Relaxed structures: Ta3Mo5

One point defect at a time was put into Ta3Mo5: Ta-on-Mo antisite (next to 8 Mo); Mo vacancy (next to 2 Mo and 6 Ta); Ta vacancy (site 2 of 2). The perfect cell has 32 atoms. Its lattice was held, and the atoms relaxed.

Ta3Mo5 (P4/mmm), relaxed in r2SCAN+SOC:
{"group": "P4/mmm", "cell": {"a": 6.402, "c": 3.196}, "sites": [["Mo", "1c", 0.5, 0.5, 0], ["Mo", "4k", 0.2531, 0.2531, 0.5], ["Ta", "1a", 0, 0, 0], ["Ta", "2f", 0, 0.5, 0]]}

A neutral Ta-on-Mo antisite (next to 8 Mo) in Ta3Mo5 (P4/mmm), 32-atom cell, relaxed in r2SCAN:
{"group": "I4/mmm", "cell": {"a": 9.057, "c": 12.787}, "sites": [["Mo", "2a", 0, 0, 0], ["Mo", "4e", 0, 0, 0.25], ["Mo", "16n", 0, 0.2463, 0.1247], ["Mo", "16n", 0, 0.249, 0.3739], ["Ta", "2b", 0, 0, 0.5], ["Ta", "4c", 0, 0.5, 0], ["Ta", "4d", 0, 0.5, 0.25], ["Ta", "8f", 0.25, 0.25, 0.25], ["Ta", "8h", 0.2496, 0.2496, 0.5]]}

A neutral Ta-on-Mo antisite (next to 8 Mo) in Ta3Mo5 (P4/mmm), 32-atom cell, relaxed in PBEsol:
{"group": "I4/mmm", "cell": {"a": 9.0, "c": 12.698}, "sites": [["Mo", "2a", 0, 0, 0], ["Mo", "4e", 0, 0, 0.2498], ["Mo", "16n", 0, 0.2466, 0.1247], ["Mo", "16n", 0, 0.2491, 0.374], ["Ta", "2b", 0, 0, 0.5], ["Ta", "4c", 0, 0.5, 0], ["Ta", "4d", 0, 0.5, 0.25], ["Ta", "8f", 0.25, 0.25, 0.25], ["Ta", "8h", 0.2498, 0.2498, 0.5]]}

A neutral Ta-on-Mo antisite (next to 8 Mo) in Ta3Mo5 (P4/mmm), 32-atom cell, relaxed in r2SCAN+SOC:
{"group": "I4/mmm", "cell": {"a": 9.054, "c": 12.786}, "sites": [["Mo", "2a", 0, 0, 0], ["Mo", "4e", 0, 0, 0.25], ["Mo", "16n", 0, 0.2463, 0.1247], ["Mo", "16n", 0, 0.249, 0.3739], ["Ta", "2b", 0, 0, 0.5], ["Ta", "4c", 0, 0.5, 0], ["Ta", "4d", 0, 0.5, 0.25], ["Ta", "8f", 0.25, 0.25, 0.25], ["Ta", "8h", 0.2496, 0.2496, 0.5]]}

A neutral Mo vacancy (next to 2 Mo and 6 Ta) in Ta3Mo5 (P4/mmm), 32-atom cell, relaxed in r2SCAN:
{"group": "Imm2", "cell": {"a": 9.057, "b": 12.787, "c": 9.057}, "sites": [["Mo", "2a", 0, 0, 0.2521], ["Mo", "2b", 0, 0.5, 0.2528], ["Mo", "2b", 0, 0.5, 0.7479], ["Mo", "4c", 0.245, 0, 0.4998], ["Mo", "4c", 0.2452, 0.5, 0.5015], ["Mo", "4d", 0, 0.1242, 0.5011], ["Mo", "4d", 0, 0.25, 0.2544], ["Mo", "4d", 0, 0.2505, 0.746], ["Mo", "4d", 0, 0.3746, 0.4987], ["Mo", "8e", 0.2477, 0.2502, 0.5], ["Ta", "4d", 0, 0.1226, 0.9958], ["Ta", "4d", 0, 0.3743, 0.0022], ["Ta", "8e", 0.2451, 0.1229, 0.7501], ["Ta", "8e", 0.2491, 0.1258, 0.2501]]}

A neutral Mo vacancy (next to 2 Mo and 6 Ta) in Ta3Mo5 (P4/mmm), 32-atom cell, relaxed in PBEsol:
{"group": "Imm2", "cell": {"a": 9.0, "b": 12.698, "c": 9.0}, "sites": [["Mo", "2a", 0, 0, 0.252], ["Mo", "2b", 0, 0.5, 0.2527], ["Mo", "2b", 0, 0.5, 0.7482], ["Mo", "4c", 0.2452, 0, 0.5], ["Mo", "4c", 0.2456, 0.5, 0.5014], ["Mo", "4d", 0, 0.1243, 0.5009], ["Mo", "4d", 0, 0.25, 0.254], ["Mo", "4d", 0, 0.2503, 0.7464], ["Mo", "4d", 0, 0.3747, 0.4988], ["Mo", "8e", 0.2478, 0.2502, 0.5001], ["Ta", "4d", 0, 0.1227, 0.9959], ["Ta", "4d", 0, 0.3743, 0.0022], ["Ta", "8e", 0.2452, 0.1229, 0.75], ["Ta", "8e", 0.2491, 0.1258, 0.2501]]}

A neutral Mo vacancy (next to 2 Mo and 6 Ta) in Ta3Mo5 (P4/mmm), 32-atom cell, relaxed in r2SCAN+SOC:
{"group": "Imm2", "cell": {"a": 9.054, "b": 12.786, "c": 9.054}, "sites": [["Mo", "2a", 0, 0, 0.2528], ["Mo", "2a", 0, 0, 0.7479], ["Mo", "2b", 0, 0.5, 0.2522], ["Mo", "4c", 0.245, 0.5, 0.4999], ["Mo", "4c", 0.2453, 0, 0.5015], ["Mo", "4d", 0, 0.1253, 0.4987], ["Mo", "4d", 0, 0.2495, 0.7461], ["Mo", "4d", 0, 0.25, 0.2543], ["Mo", "4d", 0, 0.3758, 0.5011], ["Mo", "8e", 0.2477, 0.2498, 0.5001], ["Ta", "4d", 0, 0.1257, 0.0022], ["Ta", "4d", 0, 0.3774, 0.9959], ["Ta", "8e", 0.245, 0.3772, 0.75], ["Ta", "8e", 0.2491, 0.3742, 0.2501]]}

A neutral Ta vacancy (site 2 of 2) in Ta3Mo5 (P4/mmm), 32-atom cell, relaxed in r2SCAN:
{"group": "Fmmm", "cell": {"a": 12.787, "b": 12.808, "c": 12.808}, "sites": [["Mo", "8d", 0.25, 0, 0.25], ["Mo", "8i", 0, 0, 0.2498], ["Mo", "32p", 0.1223, 0.121, 0.1247], ["Mo", "32p", 0.1258, 0.1241, 0.3728], ["Ta", "4b", 0, 0, 0.5], ["Ta", "8c", 0, 0.25, 0.25], ["Ta", "8e", 0.25, 0.25, 0], ["Ta", "8f", 0.25, 0.25, 0.25], ["Ta", "8g", 0.2495, 0, 0.5], ["Ta", "8h", 0, 0.2492, 0.5]]}

A neutral Ta vacancy (site 2 of 2) in Ta3Mo5 (P4/mmm), 32-atom cell, relaxed in PBEsol:
{"group": "Fmmm", "cell": {"a": 12.698, "b": 12.728, "c": 12.728}, "sites": [["Mo", "8d", 0.25, 0, 0.25], ["Mo", "8i", 0, 0, 0.2498], ["Mo", "32p", 0.1226, 0.1212, 0.1249], ["Mo", "32p", 0.1257, 0.1241, 0.3731], ["Ta", "4b", 0, 0, 0.5], ["Ta", "8c", 0, 0.25, 0.25], ["Ta", "8e", 0.25, 0.25, 0], ["Ta", "8f", 0.25, 0.25, 0.25], ["Ta", "8g", 0.25, 0, 0], ["Ta", "8h", 0, 0.2499, 0.5]]}

A neutral Ta vacancy (site 2 of 2) in Ta3Mo5 (P4/mmm), 32-atom cell, relaxed in r2SCAN+SOC:
{"group": "Fmmm", "cell": {"a": 12.786, "b": 12.804, "c": 12.804}, "sites": [["Mo", "8d", 0.25, 0, 0.25], ["Mo", "8i", 0, 0, 0.2498], ["Mo", "32p", 0.1223, 0.1209, 0.1247], ["Mo", "32p", 0.1258, 0.1241, 0.3728], ["Ta", "4b", 0, 0, 0.5], ["Ta", "8c", 0, 0.25, 0.25], ["Ta", "8e", 0.25, 0.25, 0], ["Ta", "8f", 0.25, 0.25, 0.25], ["Ta", "8g", 0.2494, 0, 0.5], ["Ta", "8h", 0, 0.2492, 0.5]]}
